Relaxed structures: HfSn3O8

In HfSn3O8, one Sn atom in 6 (site 2 of 3) was replaced by Fe or Ga. All runs used one cell of 24 atoms, in which the atoms and the lattice relaxed.

Fe substituting for Sn (site 2 of 3) in HfSn3O8 (Pmmm), 1 in 6, spin-polarized, relaxed in r2SCAN (VASP):
{"group": "Cmmm", "cell": {"a": 6.333, "b": 13.39, "c": 6.73}, "sites": [["Fe", "2d", 0, 0, 0.5], ["Hf", "4i", 0, 0.2525, 0], ["O", "4k", 0, 0, 0.2037], ["O", "4l", 0, 0.5, 0.1946], ["O", "8n", 0, 0.2581, 0.3062], ["O", "8p", 0.245, 0.1526, 0], ["O", "8q", 0.2311, 0.0932, 0.5], ["Sn", "2c", 0, 0.5, 0.5], ["Sn", "4f", 0.25, 0.25, 0.5], ["Sn", "4g", 0.2465, 0, 0]]}

Fe substituting for Sn (site 2 of 3) in HfSn3O8 (Pmmm), 1 in 6, spin-polarized, relaxed in PBEsol (VASP):
{"group": "Cmmm", "cell": {"a": 6.333, "b": 13.392, "c": 6.738}, "sites": [["Fe", "2d", 0, 0, 0.5], ["Hf", "4i", 0, 0.2533, 0], ["O", "4k", 0, 0, 0.2048], ["O", "4l", 0, 0.5, 0.1941], ["O", "8n", 0, 0.2594, 0.3059], ["O", "8p", 0.2436, 0.153, 0], ["O", "8q", 0.2283, 0.0926, 0.5], ["Sn", "2c", 0, 0.5, 0.5], ["Sn", "4f", 0.25, 0.25, 0.5], ["Sn", "4g", 0.2455, 0, 0]]}

Ga substituting for Sn (site 2 of 3) in HfSn3O8 (Pmmm), 1 in 6, spin-polarized, relaxed in r2SCAN (VASP):
{"group": "Cmmm", "cell": {"a": 6.357, "b": 13.449, "c": 6.767}, "sites": [["Ga", "2d", 0, 0, 0.5], ["Hf", "4i", 0, 0.2516, 0], ["O", "4k", 0, 0, 0.2011], ["O", "4l", 0, 0.5, 0.1941], ["O", "8n", 0, 0.2532, 0.305], ["O", "8p", 0.2468, 0.1525, 0], ["O", "8q", 0.2421, 0.0958, 0.5], ["Sn", "2c", 0, 0.5, 0.5], ["Sn", "4f", 0.25, 0.25, 0.5], ["Sn", "4g", 0.2473, 0, 0]]}

Ga substituting for Sn (site 2 of 3) in HfSn3O8 (Pmmm), 1 in 6, spin-polarized, relaxed in PBEsol (VASP):
{"group": "Cmmm", "cell": {"a": 6.36, "b": 13.461, "c": 6.778}, "sites": [["Ga", "2d", 0, 0, 0.5], ["Hf", "4i", 0, 0.2516, 0], ["O", "4k", 0, 0, 0.201], ["O", "4l", 0, 0.5, 0.1935], ["O", "8n", 0, 0.2532, 0.3045], ["O", "8p", 0.247, 0.153, 0], ["O", "8q", 0.2419, 0.0957, 0.5], ["Sn", "2c", 0, 0.5, 0.5], ["Sn", "4f", 0.25, 0.25, 0.5], ["Sn", "4g", 0.2464, 0, 0]]}
